Computed properties of NaAlSe2 (C2/m)

The starting structure is a calculated one from the Alexandria database (agm003110309).

How was it computed?
We optimised the atoms and lattice with plane-wave HSE06 in our DFT code, keeping the symmetry. For comparison we relaxed it with r2SCAN (our DFT code) and the machine-learned potential PET-MAD-S 1.6.

Computing times, on virtual CPUs of a shared AMD EPYC server
Method | k-points | One run
HSE06 (our DFT code) | 5×5×5 | 55 s on 4 CPUs
HSE06 (VASP) | 3×3×3 | not given
r2SCAN (our DFT code) | 5×5×5 | 75 s on 1 CPU
TM (VASP) | 5×5×5 | not given
HISS (our DFT code) | 3×3×3 | 66 s on 1 CPU
PET-MAD-S 1.6 | n/a | under 1 s on 1 CPU
One run is the wall time to compute the 8-atom cell from scratch, at fixed geometry with those k-points, plus any analysis of its bands, orbitals and charges, which differs between methods. Semilocal runs correct the energies, forces and stresses of HSE06 (VASP) and HISS (our DFT code) for a coarse k-mesh, and a single run's time leaves them out.

Where are the atoms?
The crystal is monoclinic (C2/m). Its primitive cell in POSCAR format:
NaAlSe2
1.0
3.2322 -6.8545 -0.0011
3.2322 6.8545 -0.0011
-2.5685 0 5.6598
Na Al Se
2 2 4
Direct
0.8461 0.1539 0
0.1539 0.8461 0
0.4859 0.4859 0.7409
0.5141 0.5141 0.2591
0.6324 0.3676 0
0.3676 0.6324 0
0.1905 0.1905 0.3529
0.8095 0.8095 0.6471

What does the calculation predict?
Band gap (eV): HSE06 gives 3.62, r2SCAN gives 3.26
Formation energy (eV/atom): HSE06 gives −1.176, r2SCAN gives −1.204, PET-MAD-S 1.6 gives −1.209
Volume per atom (Å³): HSE06 gives 31.34, r2SCAN gives 30.98, PET-MAD-S 1.6 gives 30.77
Bulk modulus (GPa): PET-MAD-S 1.6 gives 20

In HSE06 the gap is direct; the valence edge is mainly Se p; the conduction edge is mainly Se s and Na s. r2SCAN+D4 in our DFT code has no result, as its dispersion term jumps near this geometry.

What has been measured?
A sample of this composition has been made, with a cell that fits I4/mcm (quoted by Materials Cloud (n.d.)).

What is known of its stability?
At 0 K, PBEsol in our DFT code finds no imaginary vibration at the zone centre, though PET-MAD-S 1.6 finds a vibration that is very soft or unstable.